Dy2Sm2Mn13C4 (Cmmm)

The starting structure is that of Dy4Ni13C4 (Cmmm), with the Dy on one of its sites replaced by Sm, and Ni replaced by Mn.

Method
VASP relaxed the atoms and the lattice in PBE, with PBE PAW potentials (C, Mn_pv, Sm_3, Dy_3), a 520 eV cutoff, Gaussian smearing of 0.1 eV and 3×3×7 k-points along the computed cell's own vectors. The spins are collinear and spin–orbit coupling is left out, so no moment has an orbital part. An atom's moment is the part within a sphere round it, so the atoms' moments needn't add up to the cell's. In a test, such moments on V to Ni lay typically 0.2 to 0.4 μB from measured ordered moments. In a test, a search of spin orders like the one below ended with antiparallel spins for three in four known antiferromagnets, and with parallel ones for seven in eight ferromagnets.

Computing times, on virtual CPUs of a shared server
Method | k-points | Work | Runs | Total CPU time
PBE (VASP) | 3×3×7 | 1 cell of 21 atoms, relaxed | 5 | 30 h
A total includes any relaxation, mostly from another method's geometry, and further runs for band edges, spin states, other properties or references, whose cells and meshes can differ.

The 4f electrons of Sm are frozen in the core, as in Sm³⁺, so no computed moment includes theirs. By Hund's rules the free ion has 0.71 μB, from spin and orbit together, and a crystal's field can lower that. The 4f electrons of Dy are frozen in the core, as in Dy³⁺, so no computed moment includes theirs. By Hund's rules the free ion has 10 μB, from spin and orbit together, and a crystal's field can lower that. The PBE formation energy is against the pure elements, each relaxed by the same method, and has no fitted corrections. In a test on known compounds, such values lay typically 0.05 eV per atom from measured enthalpies, and over 0.18 in one case of ten.

Results
Net spin moment of the 21-atom cell, without the 4f electrons of Sm and Dy: PBE gives 20.94 μB
Formation energy: PBE gives 0.066 eV/atom
Volume: PBE gives 14.41 Å³ per atom

In PBE the state given has antiparallel spins that don't cancel, and no gap or one of under 0.1 eV. Its spins started with sizes of 4 μB on Mn. The crystal was first relaxed from a start with parallel spins, and two other patterns of signs were then tried at that geometry. The first state is the one given. The nearest other had antiparallel spins that don't cancel, with a net moment of 17.33 μB for this cell, and lay 14 meV per atom of Mn above it. An order that wasn't tried may lie lower. The relaxation kept the symmetry of the atoms and their starting spins. Any distortions of under 0.02 Å were then averaged out.

As the formation energy is positive, the crystal is unstable against its elements in this method.

Structure
The crystal is orthorhombic (Cmmm). Its 21-atom cell in JSON:
{"lattice_angstrom": [[6.1591, -6.26, 0.0], [6.1591, 6.26, 0.0], [0.0, 0.0, 3.9233]], "species": ["C", "C", "C", "C", "Mn", "Mn", "Mn", "Mn", "Mn", "Mn", "Mn", "Mn", "Mn", "Mn", "Mn", "Mn", "Mn", "Sm", "Sm", "Dy", "Dy"], "fractional": [[0.443, 0.557, 0.0], [0.557, 0.443, 0.0], [0.5, 0.0, 0.0], [0.0, 0.5, 0.0], [0.5, 0.0, 0.5], [0.0, 0.5, 0.5], [0.0, 0.0, 0.0], [0.4384, 0.7857, 0.0], [0.5616, 0.2143, 0.0], [0.2143, 0.5616, 0.0], [0.7857, 0.4384, 0.0], [0.7073, 0.9235, 0.0], [0.2927, 0.0765, 0.0], [0.0765, 0.2927, 0.0], [0.9235, 0.7073, 0.0], [0.8778, 0.8778, 0.5], [0.1222, 0.1222, 0.5], [0.7972, 0.2028, 0.5], [0.2028, 0.7972, 0.5], [0.6386, 0.6386, 0.5], [0.3614, 0.3614, 0.5]]}

Spin moments in μB, without the 4f electrons of Sm and Dy, in the same order of atoms:
PBE: −0.06 −0.06 −0.15 −0.15 2.61 2.61 2.52 2.22 2.22 2.22 2.22 2.54 2.54 2.54 2.54 −2.52 −2.52 −0.17 −0.17 −0.21 −0.21